Relaxed structures: ZrTiSi2O8

In ZrTiSi2O8, every Ti atom was replaced by Sn or Hf. Each began in the structure of ZrTiSi2O8, and the atoms and the lattice relaxed within its symmetry.

ZrSnSi2O8 (Pm), unstable to distortion according to a learned potential, relaxed in PBEsol (VASP):
{"group": "Pm", "cell": {"a": 4.155, "b": 5.898, "c": 8.3, "beta": 90.49}, "sites": [["O", "1a", 0.257, 0, 0.5882], ["O", "1a", 0.7532, 0, 0.4012], ["O", "1b", 0.2892, 0.5, 0.9285], ["O", "1b", 0.7928, 0.5, 0.0759], ["O", "2c", 0.2713, 0.2743, 0.2187], ["O", "2c", 0.752, 0.2731, 0.7827], ["Si", "1b", 0.1777, 0.5, 0.1198], ["Si", "1b", 0.6737, 0.5, 0.8868], ["Sn", "1a", 0.2506, 0, 0.3427], ["Zr", "1a", 0.7593, 0, 0.654]]}

HfZrSi2O8 (Pm), relaxed in PBEsol (VASP):
{"group": "Pm", "cell": {"a": 4.143, "b": 5.946, "c": 8.255, "beta": 90.06}, "sites": [["Hf", "1a", 0.263, 0, 0.3451], ["O", "1a", 0.2619, 0, 0.5931], ["O", "1a", 0.7615, 0, 0.4007], ["O", "1b", 0.2886, 0.5, 0.9266], ["O", "1b", 0.789, 0.5, 0.0755], ["O", "2c", 0.2558, 0.2741, 0.221], ["O", "2c", 0.7549, 0.2744, 0.7805], ["Si", "1b", 0.1759, 0.5, 0.1186], ["Si", "1b", 0.6752, 0.5, 0.8839], ["Zr", "1a", 0.7636, 0, 0.6535]]}

ZrSnSi2O8 (Pm), held on the lattice of ZrTiSi2O8, relaxed in PBEsol (VASP):
{"group": "Pm", "cell": {"a": 5.068, "b": 5.771, "c": 7.729, "beta": 90.22}, "sites": [["O", "1a", 0.2071, 0, 0.5907], ["O", "1a", 0.7051, 0, 0.401], ["O", "1b", 0.3588, 0.5, 0.948], ["O", "1b", 0.8584, 0.5, 0.0569], ["O", "2c", 0.2164, 0.2711, 0.2311], ["O", "2c", 0.7243, 0.2726, 0.7717], ["Si", "1b", 0.1666, 0.5, 0.1165], ["Si", "1b", 0.6664, 0.5, 0.8876], ["Sn", "1a", 0.3295, 0, 0.351], ["Zr", "1a", 0.8269, 0, 0.6429]]}
